Relaxed structures from a DFT study of P on N's site in AlN (P63mc)

They can include metastable forms and reference structures, such as a clean host or a free molecule. Learned potentials proposed many of the starting structures, and made any amorphous part.

A periodic cell (Al32N31P, charge -2), relaxed in HSE06:
64
Lattice="7.7677 2.6908 -4.9791 -1.5535 8.0724 -4.9791 7.7677 2.6908 4.9791" pbc="T T T"
N 4.585 9.829 -8.026
N 7.8 9.826 -8.046
Al 6.192 8.992 -7.484
N 7.768 6.323 -5.696
N 4.653 6.259 -5.591
N 6.225 8.974 -5.599
N 9.329 8.954 -5.598
N 3.133 8.956 -5.547
N 10.876 11.646 -5.543
Al 7.767 4.499 -5.263
Al 0.01 7.165 -4.973
Al 6.21 7.162 -5.018
Al 9.328 7.151 -5.011
Al 7.783 9.86 -5.003
Al 3.15 7.18 -4.935
Al 4.692 9.818 -4.913
Al 10.849 9.845 -4.941
Al 12.394 12.589 -4.943
N 6.07 7.193 -3.18
N 9.475 7.179 -3.182
N 7.779 9.996 -3.181
N 11.002 4.446 -3.077
N 1.559 4.478 -3.08
N 4.582 4.463 -3.079
N 12.444 7.167 -3.074
N 10.807 9.835 -3.052
N 13.91 9.887 -3.064
P 7.759 4.644 -3.041
N 3.117 7.165 -3.039
N 4.748 9.828 -3.037
Al 3.069 3.574 -2.488
Al 1.58 6.249 -2.5
Al 4.665 6.258 -2.49
Al 10.894 6.253 -2.507
Al 3.216 8.944 -2.458
Al 12.369 8.958 -2.492
Al 10.837 11.597 -2.465
Al 6.017 3.481 -2.376
Al 9.526 3.498 -2.426
Al 6.421 8.904 -2.405
Al 9.136 8.893 -2.413
Al 7.768 6.813 -2.306
N 1.597 0.876 -0.66
N 13.936 6.268 -0.653
N 3.121 3.554 -0.611
N 9.374 3.58 -0.565
N 4.655 6.269 -0.576
N 10.866 6.274 -0.598
N 6.17 3.539 -0.499
N 6.163 9.026 -0.47
N 9.384 9.014 -0.487
N 7.75 6.278 -0.401
Al 3.126 1.77 0.006
Al 4.637 4.481 0.033
Al 7.769 4.463 -0.034
Al 10.893 4.491 0.014
Al 6.19 7.211 0.032
Al 9.319 7.205 0.011
Al 12.422 7.176 -0.006
N 7.759 4.486 1.912
N 10.894 4.501 1.898
Al 6.215 3.547 2.443
Al 9.339 3.613 2.429
Al 7.732 6.31 2.382

A periodic cell (Al32N31P, charge +2), relaxed in HSE06:
64
Lattice="7.7677 2.6908 -4.9791 -1.5535 8.0724 -4.9791 7.7677 2.6908 4.9791" pbc="T T T"
N 7.808 9.782 -8.061
N 4.603 9.787 -7.909
Al 6.219 8.964 -7.441
N 7.784 6.377 -5.691
N 6.239 8.958 -5.561
N 9.357 8.982 -5.567
N 4.682 6.264 -5.523
N 3.097 8.945 -5.539
N 10.946 11.723 -5.531
Al 0.029 7.173 -4.983
Al 6.23 7.171 -4.97
Al 9.31 7.188 -4.97
Al 4.67 9.727 -4.958
Al 7.788 9.836 -4.992
Al 10.884 9.908 -4.958
N 6.496 3.752 -4.893
Al 3.106 7.157 -4.949
Al 4.692 4.525 -4.817
Al 12.484 12.573 -4.815
P 7.51 4.333 -3.397
N 1.557 4.49 -3.132
N 10.906 4.475 -3.054
N 3.111 7.194 -3.057
N 9.32 7.173 -3.069
N 12.379 7.207 -3.072
N 6.16 7.256 -3.069
N 7.777 9.826 -3.11
N 10.867 9.839 -3.067
N 4.666 9.861 -3.065
N 13.934 9.885 -3.105
N 4.547 4.485 -2.928
Al 9.464 3.449 -2.491
Al 3.018 3.561 -2.465
Al 1.6 6.25 -2.484
Al 4.646 6.306 -2.453
Al 10.872 6.268 -2.46
Al 7.711 6.457 -2.493
Al 6.207 9.019 -2.452
Al 9.336 8.956 -2.488
Al 3.141 8.975 -2.447
Al 12.419 8.976 -2.447
Al 10.835 11.584 -2.447
Al 5.904 3.419 -2.2
Al 0.108 1.856 -0.829
N 1.648 0.86 -0.705
N 3.07 3.567 -0.57
N 9.345 3.593 -0.592
N 4.657 6.318 -0.575
N 7.776 6.284 -0.599
N 10.96 6.298 -0.567
N 6.219 9.01 -0.557
N 9.337 8.963 -0.601
N 6.179 3.578 -0.299
Al 3.111 1.782 0.024
Al 7.836 4.521 -0.041
Al 10.931 4.511 -0.005
Al 4.524 4.57 0.011
Al 6.196 7.207 -0.004
Al 9.371 7.189 -0.029
Al 6.168 3.592 1.82
N 10.905 4.483 1.876
N 7.786 4.5 2.046
Al 9.443 3.506 2.397
Al 7.748 6.429 2.391

A periodic cell (Al32N31P, charge +4, net moment 2 μB), relaxed in HSE06:
64
Lattice="7.7677 2.6908 -4.9791 -1.5535 8.0724 -4.9791 7.7677 2.6908 4.9791" pbc="T T T"
N 7.782 9.84 -8.06
N 4.637 9.845 -7.934
Al 6.228 8.971 -7.426
N 7.786 6.338 -5.665
N 6.243 8.949 -5.553
N 3.107 8.964 -5.551
N 9.349 8.978 -5.57
N 4.682 6.272 -5.522
N 10.926 11.716 -5.536
N 6.476 3.739 -4.988
Al 0.027 7.176 -4.989
Al 3.105 7.168 -4.955
Al 6.235 7.162 -4.974
Al 9.318 7.183 -4.982
Al 7.788 9.821 -4.975
Al 10.876 9.902 -4.965
Al 4.648 4.538 -4.858
Al 4.684 9.704 -4.929
Al 12.468 12.529 -4.862
P 7.336 4.22 -3.598
N 1.561 4.511 -3.124
N 10.898 4.489 -3.061
N 3.113 7.201 -3.061
N 6.194 7.203 -3.068
N 9.329 7.151 -3.076
N 4.677 9.848 -3.053
N 7.787 9.816 -3.096
N 10.882 9.846 -3.074
N 13.94 9.903 -3.095
N 4.603 4.487 -2.953
N 12.39 7.209 -3.049
Al -0.017 3.766 -2.589
Al 3.015 3.575 -2.468
Al 1.6 6.271 -2.482
Al 6.22 9.004 -2.451
Al 9.355 8.959 -2.487
Al 10.847 11.581 -2.452
Al 9.561 3.441 -2.408
Al 4.644 6.315 -2.446
Al 10.884 6.273 -2.448
Al 7.751 6.531 -2.417
Al 3.147 8.975 -2.449
Al 12.428 8.984 -2.441
Al 5.766 3.348 -2.088
Al 0.098 1.847 -0.976
N 1.619 0.879 -0.673
N 3.096 3.58 -0.581
N 9.338 3.595 -0.571
N 4.656 6.321 -0.573
N 7.776 6.276 -0.58
N 10.941 6.296 -0.56
N 6.223 9.002 -0.56
N 9.335 8.97 -0.6
N 6.191 3.582 -0.288
Al 3.115 1.797 0.015
Al 7.844 4.525 -0.001
Al 10.933 4.519 0.013
Al 6.186 7.207 0.009
Al 9.372 7.203 -0.017
Al 4.516 4.597 0.05
Al 6.163 3.578 1.817
N 10.92 4.494 1.892
N 7.792 4.499 2.042
Al 9.472 3.491 2.398

A periodic cell (Al32N31P, charge +3, net moment 3 μB), relaxed in HSE06:
64
Lattice="7.7677 2.6908 -4.9791 -1.5535 8.0724 -4.9791 7.7677 2.6908 4.9791" pbc="T T T"
N 4.634 9.869 -8.028
N 7.772 9.854 -8.023
Al 3.084 8.938 -7.428
Al 6.196 8.994 -7.42
Al 7.75 4.499 -5.773
N 7.748 6.337 -5.605
N 4.645 6.291 -5.527
N 3.094 8.982 -5.542
N 6.199 8.979 -5.535
N 9.307 8.979 -5.543
N 10.863 11.674 -5.543
Al 4.637 4.51 -4.955
Al -0.01 7.176 -4.953
Al 6.183 7.189 -4.956
Al 9.308 7.191 -4.957
Al 10.854 9.883 -4.954
Al 12.412 12.567 -4.958
Al 3.092 7.189 -4.944
Al 4.648 9.839 -4.938
Al 7.751 9.828 -4.929
P 7.762 4.493 -3.407
N 1.545 4.501 -3.064
N 12.367 7.206 -3.052
N 4.646 9.871 -3.064
N 10.865 9.876 -3.06
N 13.929 9.911 -3.051
N 4.611 4.498 -3.045
N 10.891 4.493 -3.044
N 3.094 7.187 -3.048
N 6.182 7.218 -3.045
N 9.309 7.204 -3.049
N 7.761 9.845 -3.048
Al -0.036 3.711 -2.558
Al 1.58 6.261 -2.453
Al 3.139 8.962 -2.453
Al 3.046 3.595 -2.447
Al 4.637 6.297 -2.448
Al 10.847 6.289 -2.441
Al 6.181 9.024 -2.447
Al 9.34 9.011 -2.449
Al 12.402 8.989 -2.443
Al 5.901 3.44 -2.302
Al 9.612 3.424 -2.294
Al 7.742 6.63 -2.302
N 1.578 0.887 -0.62
N 3.084 3.595 -0.556
N 4.637 6.296 -0.562
N 10.862 6.293 -0.556
N 13.924 6.272 -0.626
N 6.2 8.992 -0.556
N 9.307 8.98 -0.563
N 6.187 3.603 -0.49
N 9.314 3.596 -0.483
N 7.745 6.3 -0.49
Al 3.105 1.809 0.026
Al 10.903 4.524 0.049
Al 9.342 7.206 0.041
Al 4.599 4.531 0.052
Al 7.749 4.5 0.066
Al 6.146 7.212 0.052
N 10.894 4.508 1.931
N 7.748 4.5 2.069
Al 9.397 3.548 2.42
Al 6.093 3.563 2.421

A periodic cell (Al32N31P, charge +6), relaxed in DD-RSH-CAM:
64
Lattice="7.7677 2.6908 -4.9791 -1.5535 8.0724 -4.9791 7.7677 2.6908 4.9791" pbc="T T T"
N 7.79 9.899 -8.066
N 4.65 10.162 -7.876
Al 6.253 9.055 -7.418
Al 7.834 4.519 -5.765
N 3.209 9.148 -5.655
N 7.838 6.325 -5.635
N 9.382 8.968 -5.601
N 10.869 11.674 -5.567
N 4.711 6.331 -5.534
N 6.285 8.961 -5.537
Al 12.462 12.52 -5.365
Al 0.052 7.204 -4.987
Al 3.143 7.206 -5.002
Al 6.299 7.168 -4.98
Al 9.367 7.19 -5.023
Al 7.837 9.841 -4.981
Al 10.895 9.883 -5.01
Al 4.817 9.698 -4.771
P 6.423 3.69 -3.418
N 1.56 4.547 -3.14
N 10.898 4.498 -3.084
N 9.362 7.142 -3.119
N 3.169 7.175 -3.111
N 6.266 7.172 -3.088
N 7.835 9.851 -3.109
N 10.928 9.853 -3.116
N 13.966 9.973 -3.078
N 4.875 4.358 -3.004
N 12.401 7.243 -2.945
N 4.709 9.833 -2.889
Al 3.003 3.602 -2.631
Al 10.872 11.581 -2.632
Al -0.004 3.748 -2.547
Al 1.605 6.305 -2.511
Al 4.735 6.306 -2.472
Al 3.111 8.93 -2.477
Al 6.333 8.959 -2.468
Al 9.384 8.971 -2.513
Al 9.525 3.486 -2.403
Al 10.878 6.278 -2.445
Al 7.798 6.483 -2.419
Al 12.472 9.046 -2.434
Al 5.09 2.936 -1.448
N 3.315 3.581 -0.703
N 1.627 0.902 -0.645
N 9.329 3.606 -0.575
N 4.697 6.343 -0.596
N 7.786 6.28 -0.581
N 10.884 6.298 -0.559
N 6.29 8.99 -0.589
N 9.371 9.017 -0.624
N 6.18 3.57 -0.095
N 14.066 6.323 -0.138
Al 12.379 7.247 -0.122
Al 3.1 1.796 0.017
Al 7.828 4.523 0.02
Al 10.901 4.516 -0.013
Al 6.228 7.228 0.022
Al 9.34 7.24 -0.035
Al 4.584 4.711 0.187
Al 6.188 3.595 1.901
N 10.937 4.511 1.875
N 7.801 4.516 2.1
Al 9.446 3.529 2.436

A periodic cell (Al32N31P, charge +5, net moment 1 μB), relaxed in DD-RSH-CAM:
64
Lattice="7.7677 2.6908 -4.9791 -1.5535 8.0724 -4.9791 7.7677 2.6908 4.9791" pbc="T T T"
N 7.773 9.977 -8.047
N 4.605 10.129 -7.903
Al 6.255 9.078 -7.42
Al 7.832 4.52 -5.743
N 3.209 9.143 -5.657
N 7.845 6.328 -5.638
N 9.384 8.973 -5.607
N 10.875 11.67 -5.563
N 4.714 6.335 -5.534
N 6.289 8.956 -5.534
Al 12.466 12.51 -5.358
Al 0.048 7.222 -4.966
Al 3.145 7.211 -4.997
Al 6.312 7.159 -4.961
Al 9.372 7.202 -5.016
Al 7.845 9.854 -4.986
Al 10.897 9.878 -5.011
Al 4.822 9.694 -4.769
P 6.363 3.675 -3.429
N 10.96 4.505 -3.088
N 1.547 4.575 -3.134
N 6.322 7.107 -3.071
N 3.183 7.173 -3.108
N 9.395 7.185 -3.127
N 7.838 9.847 -3.106
N 10.928 9.851 -3.114
N 13.967 9.988 -3.076
N 4.803 4.346 -3.031
N 12.421 7.246 -2.938
N 4.739 9.809 -2.891
Al 2.989 3.617 -2.634
Al -0.007 3.752 -2.551
Al 10.861 11.577 -2.64
Al 4.751 6.289 -2.477
Al 7.891 6.283 -2.453
Al 10.879 6.278 -2.46
Al 1.584 6.351 -2.513
Al 3.118 8.927 -2.475
Al 6.366 8.907 -2.464
Al 9.38 8.966 -2.508
Al 9.407 3.665 -2.433
Al 12.478 9.055 -2.436
Al 5.07 2.921 -1.447
N 3.316 3.58 -0.701
N 1.63 0.907 -0.649
N 4.702 6.336 -0.595
N 7.785 6.29 -0.553
N 10.867 6.297 -0.569
N 6.296 8.99 -0.583
N 9.37 9.03 -0.611
N 9.343 3.599 -0.54
N 14.037 6.314 -0.167
N 6.18 3.561 -0.102
Al 12.36 7.246 -0.141
Al 3.103 1.797 0.031
Al 7.838 4.527 0.008
Al 10.897 4.511 -0.016
Al 6.243 7.225 0.016
Al 9.325 7.246 -0.034
Al 4.593 4.704 0.194
Al 6.199 3.579 1.915
N 10.928 4.517 1.881
N 7.797 4.517 2.11
Al 9.436 3.528 2.429

A periodic cell (Al32N31P, charge +4), relaxed in DD-RSH-CAM:
64
Lattice="7.7677 2.6908 -4.9791 -1.5535 8.0724 -4.9791 7.7677 2.6908 4.9791" pbc="T T T"
N 7.86 9.777 -8.056
N 4.841 10.096 -7.99
Al 6.313 8.96 -7.417
N 7.785 6.314 -5.634
N 6.248 8.949 -5.551
N 3.147 8.998 -5.593
N 9.364 8.966 -5.557
N 10.906 11.703 -5.553
N 4.683 6.28 -5.515
N 6.411 3.678 -5.049
Al 0.052 7.173 -4.988
Al 3.119 7.183 -4.969
Al 6.239 7.15 -4.963
Al 9.31 7.172 -4.975
Al 7.803 9.831 -4.991
Al 10.877 9.904 -4.968
Al 12.466 12.516 -5.035
Al 4.641 4.535 -4.854
Al 4.701 9.743 -4.934
P 7.228 3.584 -3.521
N 1.527 4.498 -3.113
N 10.891 4.49 -3.081
N 3.115 7.22 -3.077
N 6.208 7.182 -3.063
N 9.321 7.151 -3.07
N 7.802 9.825 -3.114
N 10.91 9.907 -3.074
N 13.937 9.908 -3.08
N 4.475 4.538 -2.97
N 12.375 7.222 -3.011
N 4.68 9.852 -3.046
Al -0.027 3.734 -2.555
Al 9.52 3.43 -2.488
Al 2.979 3.584 -2.477
Al 1.634 6.248 -2.475
Al 4.629 6.333 -2.455
Al 3.128 8.979 -2.475
Al 6.241 8.998 -2.479
Al 9.369 8.98 -2.494
Al 10.847 11.649 -2.474
Al 10.868 6.267 -2.436
Al 7.752 6.545 -2.374
Al 12.43 9.002 -2.417
Al 5.678 3.597 -2.001
Al 0.097 1.818 -0.877
N 1.654 0.87 -0.699
N 3.104 3.587 -0.581
N 9.326 3.591 -0.614
N 4.657 6.322 -0.569
N 7.777 6.282 -0.558
N 10.922 6.295 -0.562
N 6.249 8.984 -0.583
N 9.356 8.973 -0.612
N 6.165 3.617 -0.226
Al 3.127 1.802 -0.004
Al 7.848 4.526 0.009
Al 10.91 4.52 -0.014
Al 6.191 7.202 0.024
Al 9.371 7.21 0
Al 4.478 4.624 0.12
Al 6.161 3.592 1.851
N 10.924 4.504 1.869
N 7.794 4.495 2.061
Al 9.468 3.499 2.405

A periodic cell (Al32N31P, charge +3, net moment 1 μB), relaxed in DD-RSH-CAM:
64
Lattice="7.7677 2.6908 -4.9791 -1.5535 8.0724 -4.9791 7.7677 2.6908 4.9791" pbc="T T T"
N 4.633 9.861 -8.033
N 7.82 9.783 -7.895
Al 3.068 8.949 -7.41
Al 6.187 8.974 -7.414
Al 7.642 4.561 -5.849
N 7.723 6.381 -5.664
N 4.626 6.303 -5.55
N 3.024 8.994 -5.517
N 6.164 8.967 -5.542
N 9.335 8.96 -5.531
N 10.893 11.659 -5.531
Al 4.637 4.529 -4.965
Al 6.167 7.18 -4.966
Al 9.293 7.171 -4.962
Al 4.625 9.847 -4.964
Al 12.422 12.589 -4.963
Al 3.079 7.195 -4.935
Al 7.746 9.718 -4.944
Al 10.866 9.876 -4.93
Al -0.042 7.169 -4.804
P 8.125 4.282 -3.455
N 1.566 4.483 -3.094
N 4.612 4.494 -3.056
N 6.186 7.219 -3.056
N 9.315 7.208 -3.053
N 12.365 7.211 -3.1
N 7.758 9.839 -3.054
N 4.672 9.863 -3.095
N 13.924 9.91 -3.1
N 3.109 7.179 -3.044
N 10.852 9.883 -3.04
N 10.977 4.488 -2.917
Al -0.033 3.763 -2.567
Al 4.649 6.289 -2.466
Al 12.4 8.99 -2.471
Al 5.987 3.487 -2.421
Al 3.06 3.582 -2.445
Al 1.621 6.221 -2.438
Al 10.861 6.306 -2.435
Al 7.745 6.532 -2.421
Al 3.195 8.946 -2.438
Al 6.199 9.019 -2.445
Al 9.322 9.02 -2.431
Al 9.674 3.389 -2.148
N 13.875 6.272 -0.685
N 6.188 3.607 -0.57
N 4.636 6.296 -0.582
N 7.741 6.298 -0.571
N 10.855 6.33 -0.562
N 3.063 3.566 -0.548
N 6.215 9.024 -0.549
N 9.261 9.035 -0.538
N 9.341 3.581 -0.277
Al 4.593 4.526 0.008
Al 7.685 4.537 -0.004
Al 10.996 4.584 0.035
Al 6.148 7.219 0.008
Al 9.323 7.222 0.015
N 1.248 1.077 0.085
Al 3.096 1.84 0.174
Al 9.346 3.577 1.816
N 10.897 4.513 1.924
N 7.73 4.51 2.064
Al 6.049 3.534 2.412

A periodic cell (Al32N31P, charge +2, net moment 2 μB), relaxed in DD-RSH-CAM:
64
Lattice="7.7677 2.6908 -4.9791 -1.5535 8.0724 -4.9791 7.7677 2.6908 4.9791" pbc="T T T"
N 7.824 9.802 -8.043
N 4.654 9.873 -8.044
Al 6.228 8.988 -7.445
Al 7.773 4.483 -5.649
N 7.762 6.321 -5.62
N 3.119 8.965 -5.565
N 6.22 8.973 -5.56
N 9.334 8.957 -5.558
N 10.893 11.658 -5.558
N 4.665 6.278 -5.545
Al 4.651 4.493 -4.971
Al 0.018 7.167 -4.967
Al 3.112 7.174 -4.961
Al 6.204 7.182 -4.971
Al 9.317 7.169 -4.973
Al 4.668 9.835 -4.961
Al 7.778 9.823 -4.955
Al 10.876 9.868 -4.973
Al 12.433 12.567 -4.974
P 7.821 4.454 -3.198
N 1.55 4.474 -3.085
N 4.574 4.49 -3.065
N 10.962 4.472 -3.064
N 3.11 7.175 -3.065
N 6.168 7.25 -3.065
N 9.314 7.181 -3.064
N 12.386 7.196 -3.069
N 7.784 9.838 -3.071
N 4.671 9.877 -3.085
N 10.883 9.864 -3.078
N 13.945 9.896 -3.069
Al 3.047 3.574 -2.468
Al 1.6 6.231 -2.474
Al 4.649 6.286 -2.473
Al 10.867 6.26 -2.466
Al 3.174 8.956 -2.474
Al 6.198 9.03 -2.468
Al 9.354 8.994 -2.471
Al 12.419 8.976 -2.461
Al 10.871 11.622 -2.471
Al 9.626 3.415 -2.364
Al 5.895 3.469 -2.342
Al 7.714 6.618 -2.341
N 1.602 0.871 -0.649
N 3.097 3.576 -0.571
N 4.657 6.282 -0.582
N 10.876 6.274 -0.581
N 13.943 6.265 -0.641
N 6.221 8.986 -0.571
N 9.332 8.964 -0.586
N 6.193 3.592 -0.518
N 9.351 3.572 -0.514
N 7.755 6.297 -0.518
Al 3.125 1.786 0.012
Al 4.615 4.515 0.036
Al 7.775 4.482 0.031
Al 10.919 4.5 0.025
Al 6.166 7.203 0.036
Al 9.354 7.187 0.019
N 10.909 4.488 1.908
N 7.766 4.487 2.02
Al 9.401 3.544 2.42
Al 6.127 3.568 2.423
Al 7.743 6.366 2.423

A periodic cell (Al32N31P, charge +1, net moment 1 μB), relaxed in DD-RSH-CAM:
64
Lattice="7.7677 2.6908 -4.9791 -1.5535 8.0724 -4.9791 7.7677 2.6908 4.9791" pbc="T T T"
N 4.618 9.81 -8.049
N 7.827 9.798 -8.046
Al 6.218 8.986 -7.458
N 7.765 6.325 -5.624
N 3.113 8.96 -5.561
N 6.221 8.977 -5.566
N 9.335 8.964 -5.564
N 10.89 11.656 -5.564
Al 7.763 4.49 -5.493
N 4.669 6.278 -5.55
Al 4.65 4.488 -4.972
Al 0.016 7.172 -4.964
Al 3.117 7.174 -4.958
Al 6.21 7.189 -4.972
Al 9.321 7.18 -4.965
Al 4.665 9.841 -4.964
Al 7.779 9.833 -4.957
Al 10.88 9.867 -4.974
Al 12.427 12.561 -4.965
N 1.553 4.471 -3.084
N 4.575 4.476 -3.069
P 7.781 4.483 -3.079
N 10.968 4.473 -3.067
N 3.124 7.17 -3.064
N 9.352 7.247 -3.069
N 12.399 7.194 -3.075
N 6.182 7.26 -3.069
N 4.676 9.879 -3.085
N 7.782 9.854 -3.07
N 10.884 9.865 -3.08
N 13.954 9.888 -3.074
Al 3.055 3.573 -2.469
Al 1.601 6.232 -2.477
Al 4.674 6.275 -2.48
Al 10.865 6.273 -2.479
Al 3.174 8.958 -2.478
Al 6.205 9.027 -2.469
Al 9.359 9.008 -2.474
Al 12.423 8.976 -2.472
Al 10.863 11.614 -2.474
Al 5.948 3.44 -2.395
Al 9.601 3.431 -2.382
Al 7.767 6.589 -2.393
N 1.589 0.88 -0.638
N 3.095 3.578 -0.571
N 4.665 6.28 -0.585
N 10.874 6.275 -0.587
N 13.942 6.263 -0.646
N 6.22 8.991 -0.571
N 9.335 8.974 -0.581
N 6.185 3.579 -0.531
N 9.357 3.571 -0.52
N 7.764 6.315 -0.53
Al 3.121 1.787 0.015
Al 4.627 4.504 0.024
Al 7.769 4.488 -0.001
Al 10.913 4.497 0.022
Al 6.183 7.201 0.025
Al 9.349 7.19 0.016
N 10.895 4.484 1.909
N 7.763 4.491 1.966
Al 6.152 3.577 2.428
Al 9.368 3.564 2.429
Al 7.749 6.343 2.428

A periodic cell (Al32N31P), relaxed in DD-RSH-CAM:
64
Lattice="7.7677 2.6908 -4.9791 -1.5535 8.0724 -4.9791 7.7677 2.6908 4.9791" pbc="T T T"
N 4.617 9.815 -8.047
N 7.824 9.803 -8.047
Al 6.215 8.984 -7.46
N 7.762 6.329 -5.658
N 3.112 8.954 -5.559
N 6.219 8.981 -5.566
N 9.336 8.962 -5.561
N 10.89 11.654 -5.561
N 4.667 6.276 -5.546
Al 7.766 4.487 -5.323
Al 0.016 7.186 -4.973
Al 3.117 7.172 -4.956
Al 6.222 7.182 -4.979
Al 9.304 7.17 -4.97
Al 4.659 9.84 -4.955
Al 7.78 9.834 -4.951
Al 10.88 9.865 -4.973
Al 12.426 12.577 -4.97
N 1.56 4.475 -3.081
N 4.58 4.474 -3.068
P 7.773 4.483 -3.096
N 10.96 4.47 -3.068
N 3.122 7.169 -3.062
N 9.344 7.243 -3.068
N 12.396 7.197 -3.072
N 6.185 7.254 -3.069
N 7.777 9.85 -3.071
N 4.674 9.868 -3.081
N 10.88 9.866 -3.076
N 13.949 9.886 -3.072
Al 3.06 3.573 -2.467
Al 1.594 6.235 -2.475
Al 4.676 6.272 -2.483
Al 10.863 6.272 -2.481
Al 3.167 8.959 -2.474
Al 6.206 9.021 -2.467
Al 9.349 9.004 -2.474
Al 12.421 8.975 -2.469
Al 10.86 11.623 -2.474
Al 5.982 3.459 -2.375
Al 9.562 3.451 -2.373
Al 7.764 6.546 -2.375
N 1.596 0.874 -0.678
N 13.937 6.261 -0.678
N 3.088 3.576 -0.568
N 4.665 6.278 -0.585
N 10.868 6.272 -0.587
N 6.217 8.994 -0.568
N 9.339 8.975 -0.581
N 6.158 3.564 -0.508
N 9.372 3.56 -0.505
N 7.763 6.341 -0.508
Al 3.107 1.777 0.006
Al 4.621 4.497 0.033
Al 7.763 4.488 -0.047
Al 10.91 4.493 0.028
Al 6.186 7.205 0.033
Al 9.345 7.193 0.025
Al 12.428 7.167 0
N 7.761 4.49 1.898
N 10.895 4.488 1.908
Al 6.175 3.586 2.421
Al 9.345 3.576 2.422
Al 7.751 6.316 2.421

A periodic cell (Al32N31P, charge -1, net moment 1 μB), relaxed in DD-RSH-CAM:
64
Lattice="7.7677 2.6908 -4.9791 -1.5535 8.0724 -4.9791 7.7677 2.6908 4.9791" pbc="T T T"
N 4.603 9.824 -8.037
N 7.811 9.816 -8.046
Al 6.204 8.989 -7.469
N 7.764 6.324 -5.679
N 4.657 6.265 -5.571
N 3.122 8.953 -5.553
N 6.221 8.976 -5.582
N 9.333 8.957 -5.579
N 10.885 11.648 -5.552
Al 7.767 4.493 -5.282
Al 0.011 7.176 -4.97
Al 6.213 7.168 -5.001
Al 9.318 7.158 -4.993
Al 7.781 9.847 -4.977
Al 10.865 9.854 -4.957
Al 12.412 12.582 -4.958
Al 3.13 7.173 -4.947
Al 4.675 9.828 -4.933
N 1.56 4.476 -3.077
N 4.58 4.464 -3.075
N 10.982 4.456 -3.073
P 7.767 4.595 -3.056
N 3.118 7.164 -3.052
N 6.117 7.224 -3.133
N 9.42 7.214 -3.133
N 12.42 7.18 -3.074
N 4.714 9.847 -3.057
N 7.778 9.919 -3.125
N 10.84 9.85 -3.063
N 13.928 9.888 -3.065
Al 3.066 3.571 -2.477
Al 1.585 6.242 -2.485
Al 4.67 6.261 -2.49
Al 10.878 6.26 -2.497
Al 3.192 8.949 -2.468
Al 12.394 8.965 -2.481
Al 10.85 11.611 -2.47
Al 6.006 3.474 -2.378
Al 9.538 3.478 -2.401
Al 9.255 8.95 -2.447
Al 6.303 8.959 -2.439
Al 7.766 6.727 -2.326
N 1.595 0.873 -0.67
N 13.939 6.264 -0.666
N 3.105 3.562 -0.591
N 4.66 6.272 -0.581
N 10.868 6.272 -0.593
N 6.163 3.548 -0.504
N 9.376 3.567 -0.535
N 6.19 9.008 -0.521
N 9.357 8.991 -0.536
N 7.757 6.311 -0.447
Al 3.115 1.772 0.006
Al 4.631 4.486 0.032
Al 7.767 4.477 -0.047
Al 10.902 4.49 0.02
Al 6.187 7.207 0.038
Al 9.334 7.196 0.025
Al 12.426 7.169 -0.003
N 7.761 4.487 1.9
N 10.893 4.492 1.902
Al 6.196 3.567 2.432
Al 9.34 3.592 2.423
Al 7.741 6.31 2.403

A periodic cell (Al32N31P, charge -2), relaxed in DD-RSH-CAM:
64
Lattice="7.7677 2.6908 -4.9791 -1.5535 8.0724 -4.9791 7.7677 2.6908 4.9791" pbc="T T T"
N 4.585 9.829 -8.026
N 7.802 9.825 -8.044
Al 6.193 8.992 -7.482
N 7.767 6.323 -5.695
N 4.653 6.26 -5.59
N 6.224 8.975 -5.597
N 9.33 8.955 -5.596
N 3.132 8.955 -5.548
N 10.877 11.647 -5.544
Al 7.767 4.498 -5.27
Al 0.011 7.164 -4.972
Al 6.208 7.162 -5.016
Al 9.33 7.152 -5.01
Al 7.783 9.861 -5
Al 3.147 7.179 -4.935
Al 4.691 9.819 -4.914
Al 10.85 9.846 -4.942
Al 12.396 12.588 -4.943
N 6.07 7.194 -3.179
N 9.475 7.181 -3.181
N 7.779 9.995 -3.179
N 11.001 4.446 -3.077
N 1.56 4.478 -3.079
N 4.579 4.462 -3.079
N 12.443 7.169 -3.075
N 10.811 9.838 -3.054
N 13.913 9.888 -3.064
P 7.759 4.639 -3.043
N 3.116 7.165 -3.04
N 4.743 9.831 -3.039
Al 3.069 3.574 -2.488
Al 1.58 6.248 -2.498
Al 4.664 6.259 -2.492
Al 10.894 6.254 -2.508
Al 3.215 8.944 -2.459
Al 12.371 8.959 -2.492
Al 10.838 11.597 -2.466
Al 6.012 3.479 -2.375
Al 9.53 3.494 -2.422
Al 6.417 8.905 -2.407
Al 9.139 8.894 -2.415
Al 7.768 6.812 -2.308
N 1.597 0.875 -0.663
N 13.936 6.268 -0.655
N 3.121 3.554 -0.611
N 9.376 3.579 -0.563
N 4.655 6.269 -0.577
N 10.867 6.274 -0.599
N 6.169 3.539 -0.499
N 6.163 9.025 -0.47
N 9.382 9.012 -0.487
N 7.751 6.28 -0.401
Al 3.126 1.77 0.006
Al 4.637 4.481 0.034
Al 7.769 4.465 -0.033
Al 10.894 4.491 0.014
Al 6.191 7.211 0.035
Al 9.319 7.205 0.014
Al 12.422 7.176 -0.006
N 7.759 4.487 1.914
N 10.893 4.502 1.898
Al 6.213 3.548 2.442
Al 9.34 3.611 2.427
Al 7.734 6.311 2.385
